Relaxed structures: Cu3SbS4

In Cu3SbS4, one Cu atom in 12 (site 1 of 2) was replaced by Mg or Zn. All runs used one cell of 32 atoms, in which the atoms and the lattice relaxed.

Cu3SbS4 (Pmn21), relaxed in HISS:
{"group": "Pmn2_1", "cell": {"a": 7.578, "b": 6.574, "c": 6.279}, "sites": [["Cu", "2a", 0, 0.841, 0.0005], ["Cu", "4b", 0.2499, 0.6697, 0.5038], ["S", "2a", 0, 0.173, 0.8734], ["S", "2a", 0, 0.8336, 0.3703], ["S", "4b", 0.2471, 0.6625, 0.8726], ["Sb", "2a", 0, 0.1686, 0.4987]]}

Mg substituting for Cu (site 1 of 2) in Cu3SbS4 (Pmn21), 1 in 12, relaxed in r2SCAN:
32
Lattice="0 -6.5714 -6.2991 0 6.584 -6.3122 7.64 0.0063 -6.3056" pbc="T T T"
S 5.693 -2.311 -13.503
S 3.817 1.201 -13.465
Cu 5.739 -4.425 -12.556
Sb 3.766 -1.066 -12.59
Cu 5.701 2.205 -12.601
S 5.589 -4.293 -10.279
S 0 -1.229 -10.283
S 2.051 2.285 -10.286
S 5.573 2.257 -10.332
S 3.818 -1.082 -10.133
S 3.822 5.496 -10.139
Sb 0 1.128 -9.556
Cu 1.92 -2.197 -9.5
Cu 5.72 4.381 -9.506
Cu 3.821 -5.483 -9.435
Cu 5.688 -2.166 -9.428
Cu 3.819 1.095 -9.441
Cu 1.952 4.411 -9.435
S 1.947 -2.318 -7.197
S 3.823 1.195 -7.159
S 1.81 4.334 -7.151
S 5.83 -2.243 -7.144
S 0 1.23 -7.067
S 0 -5.482 -6.921
Cu 1.901 -4.431 -6.251
Mg 0 -1.106 -6.318
Sb 3.874 -1.072 -6.284
Cu 1.939 2.199 -6.295
Cu 0 5.472 -6.283
S 2.067 2.251 -4.026
S 0 -1.165 -3.87
Sb 0 1.201 -3.121

Mg substituting for Cu (site 1 of 2) in Cu3SbS4 (Pmn21), 1 in 12, relaxed in PBEsol:
32
Lattice="0 -6.509 -6.2492 0 6.5295 -6.2707 7.5827 0.0103 -6.26" pbc="T T T"
S 5.664 -2.312 -13.424
S 3.784 1.232 -13.376
Cu 5.693 -4.38 -12.458
Sb 3.74 -1.052 -12.495
Cu 5.655 2.189 -12.526
S 5.502 2.25 -10.281
S 5.51 -4.227 -10.209
S 0 -1.252 -10.217
S 2.073 2.293 -10.22
S 3.787 -1.062 -10.016
S 3.796 5.457 -10.026
Sb 0 1.13 -9.513
Cu 3.791 -5.43 -9.356
Cu 1.905 -2.176 -9.433
Cu 5.649 -2.131 -9.36
Cu 3.791 1.09 -9.367
Cu 5.678 4.344 -9.444
Cu 1.933 4.388 -9.37
S 1.918 -2.322 -7.164
S 5.814 -2.233 -7.102
S 3.799 1.221 -7.116
S 1.769 4.287 -7.113
S 0 1.244 -7.015
S 0 -5.442 -6.815
Mg 0 -1.088 -6.269
Cu 1.928 2.179 -6.266
Cu 1.89 -4.391 -6.198
Sb 3.843 -1.062 -6.235
Cu 0 5.416 -6.235
S 2.081 2.24 -4.021
S 0 -1.163 -3.824
Sb 0 1.214 -3.084

Mg substituting for Cu (site 1 of 2) in Cu3SbS4 (Pmn21), 1 in 12, relaxed in HISS:
32
Lattice="0 -6.5998 -6.3025 0 6.6105 -6.3137 7.6724 0.0054 -6.3081" pbc="T T T"
S 5.647 -2.272 -13.458
S 3.831 1.105 -13.447
Sb 3.773 -1.083 -12.613
Cu 5.722 2.203 -12.593
Cu 5.747 -4.459 -12.543
S 3.847 -1.115 -10.26
S 5.625 2.267 -10.311
S 3.825 5.49 -10.266
S 5.691 -4.375 -10.228
S 0 -1.118 -10.217
S 1.981 2.23 -10.234
Cu 3.812 -5.545 -9.453
Cu 1.943 -2.191 -9.5
Sb 0 1.147 -9.543
Cu 3.86 1.061 -9.458
Cu 1.928 4.436 -9.455
Cu 5.73 4.414 -9.505
Cu 5.745 -2.169 -9.45
S 0 1.224 -7.15
S 2.025 -2.278 -7.149
S 5.793 -2.21 -7.117
S 3.841 1.099 -7.138
S 1.879 4.395 -7.122
S 0 -5.447 -6.962
Mg 0 -1.102 -6.344
Sb 3.899 -1.088 -6.304
Cu 1.951 2.198 -6.285
Cu 0 5.566 -6.269
Cu 1.926 -4.464 -6.235
S 2.047 2.262 -4.003
S 0 -1.145 -3.924
Sb 0 1.2 -3.131

Mg substituting for Cu (site 1 of 2) in Cu3SbS4 (Pmn21), 1 in 12, relaxed in HSE06:
32
Lattice="0 -6.616 -6.3095 0 6.6331 -6.3273 7.7027 0.0086 -6.3184" pbc="T T T"
S 5.691 -2.28 -13.486
S 3.85 1.14 -13.472
Cu 5.775 -4.463 -12.571
Sb 3.791 -1.076 -12.627
Cu 5.751 2.214 -12.609
S 5.67 -4.365 -10.263
S 0 -1.149 -10.256
S 2.032 2.26 -10.272
S 5.632 2.272 -10.319
S 3.846 5.51 -10.255
S 3.857 -1.114 -10.246
Sb 0 1.161 -9.574
Cu 3.842 -5.558 -9.46
Cu 1.939 -2.192 -9.516
Cu 5.757 -2.178 -9.465
Cu 3.861 1.066 -9.469
Cu 1.946 4.447 -9.474
Cu 5.764 4.432 -9.524
S 2.011 -2.289 -7.168
S 3.853 1.131 -7.153
S 5.828 -2.227 -7.133
S 0 1.24 -7.133
S 1.875 4.397 -7.142
S 0 -5.47 -6.988
Cu 1.928 -4.471 -6.253
Mg 0 -1.088 -6.345
Sb 3.912 -1.085 -6.309
Cu 1.951 2.205 -6.29
Cu 0 5.571 -6.292
S 2.07 2.264 -4
S 0 -1.144 -3.905
Sb 0 1.216 -3.149

Zn substituting for Cu (site 1 of 2) in Cu3SbS4 (Pmn21), 1 in 12, relaxed in r2SCAN:
32
Lattice="0 -6.5697 -6.2957 0 6.5597 -6.2853 7.5998 -0.005 -6.2905" pbc="T T T"
S 5.776 -2.284 -13.445
S 3.796 1.193 -13.42
Cu 5.721 -4.419 -12.563
Sb 3.762 -1.092 -12.563
Cu 5.684 2.172 -12.548
S 5.589 -4.319 -10.284
S 0 -1.227 -10.306
S 2.011 2.246 -10.279
S 5.564 2.25 -10.273
S 3.796 -1.098 -10.096
S 3.804 5.467 -10.09
Sb 0 1.077 -9.483
Cu 3.81 -5.483 -9.417
Cu 1.897 -2.183 -9.449
Cu 5.665 -2.197 -9.423
Cu 3.79 1.081 -9.412
Cu 1.935 4.368 -9.418
Cu 5.703 4.382 -9.443
S 1.824 -2.279 -7.155
S 5.808 -2.271 -7.146
S 3.804 1.198 -7.129
S 1.792 4.294 -7.141
S 0 -5.491 -6.987
S 0 1.145 -6.965
Cu 1.879 -4.414 -6.272
Zn 0 -1.087 -6.282
Sb 3.837 -1.087 -6.273
Cu 1.916 2.177 -6.257
Cu 0 5.447 -6.3
S 2.036 2.255 -3.983
S 0 -1.195 -3.936
Sb 0 1.157 -3.152

Zn substituting for Cu (site 1 of 2) in Cu3SbS4 (Pmn21), 1 in 12, relaxed in PBEsol:
32
Lattice="0 -6.5038 -6.2466 0 6.5002 -6.2428 7.5462 -0.0018 -6.2447" pbc="T T T"
S 5.754 -2.276 -13.363
S 3.768 1.219 -13.332
Cu 5.677 -4.374 -12.47
Sb 3.735 -1.081 -12.471
Cu 5.638 2.157 -12.462
S 5.513 -4.259 -10.219
S 0 -1.247 -10.24
S 2.033 2.243 -10.217
S 5.485 2.248 -10.217
S 3.769 -1.078 -9.982
S 3.777 5.424 -9.98
Cu 1.882 -2.156 -9.382
Cu 5.631 -2.168 -9.359
Sb 0 1.077 -9.417
Cu 1.915 4.334 -9.357
Cu 5.664 4.346 -9.38
Cu 3.783 -5.428 -9.34
Cu 3.763 1.075 -9.338
S 1.792 -2.274 -7.118
S 5.798 -2.259 -7.108
S 3.778 1.221 -7.087
S 1.748 4.243 -7.106
S 0 -5.439 -6.888
S 0 1.144 -6.884
Cu 0 5.4 -6.251
Cu 1.869 -4.372 -6.225
Zn 0 -1.078 -6.229
Sb 3.811 -1.08 -6.226
Cu 1.908 2.159 -6.217
S 2.061 2.25 -3.972
S 0 -1.212 -3.904
Sb 0 1.16 -3.129

Zn substituting for Cu (site 1 of 2) in Cu3SbS4 (Pmn21), 1 in 12, relaxed in HISS:
32
Lattice="0 -6.603 -6.294 0 6.5722 -6.262 7.656 -0.0154 -6.278" pbc="T T T"
S 5.834 -2.274 -13.374
S 3.819 1.109 -13.347
Cu 5.759 -4.462 -12.552
Sb 3.79 -1.153 -12.572
Cu 5.724 2.152 -12.537
S 5.727 -4.395 -10.227
S 3.82 -1.158 -10.167
S 0 -1.126 -10.244
S 1.929 2.193 -10.211
S 5.717 2.2 -10.216
S 3.836 5.429 -10.151
Sb 0 1.08 -9.46
Cu 3.828 -5.565 -9.398
Cu 1.905 -2.194 -9.411
Cu 5.716 -2.207 -9.393
Cu 3.828 1.022 -9.382
Cu 1.94 4.381 -9.377
Cu 5.751 4.394 -9.395
S 0 -5.489 -7.09
S 1.822 -2.258 -7.096
S 5.849 -2.252 -7.095
S 0 1.139 -7.071
S 3.837 1.125 -7.069
S 1.807 4.336 -7.079
Cu 1.897 -4.447 -6.274
Zn 0 -1.071 -6.301
Sb 3.866 -1.137 -6.294
Cu 1.932 2.168 -6.259
Cu 0 5.512 -6.269
S 0 -1.091 -3.943
S 1.939 2.215 -3.938
Sb 0 1.148 -3.147

Zn substituting for Cu (site 1 of 2) in Cu3SbS4 (Pmn21), 1 in 12, relaxed in HSE06:
32
Lattice="0 -6.6285 -6.3182 0 6.6003 -6.2888 7.6695 -0.0141 -6.3035" pbc="T T T"
S 5.84 -2.295 -13.441
S 3.826 1.137 -13.414
Cu 5.77 -4.478 -12.598
Sb 3.796 -1.144 -12.617
Cu 5.734 2.165 -12.586
S 5.716 -4.399 -10.275
S 0 -1.158 -10.297
S 1.953 2.215 -10.26
S 5.704 2.22 -10.265
S 3.828 -1.154 -10.183
S 3.842 5.46 -10.168
Cu 1.909 -2.205 -9.456
Sb 0 1.079 -9.501
Cu 3.837 -5.578 -9.442
Cu 5.723 -2.217 -9.433
Cu 3.833 1.036 -9.427
Cu 1.946 4.398 -9.419
Cu 5.76 4.409 -9.442
S 0 -5.514 -7.089
S 1.83 -2.281 -7.137
S 5.864 -2.27 -7.13
S 0 1.153 -7.075
S 3.843 1.151 -7.11
S 1.806 4.344 -7.116
Cu 1.9 -4.464 -6.294
Zn 0 -1.077 -6.324
Sb 3.873 -1.13 -6.313
Cu 1.936 2.179 -6.282
Cu 0 5.529 -6.3
S 0 -1.122 -3.951
S 1.966 2.234 -3.962
Sb 0 1.153 -3.157
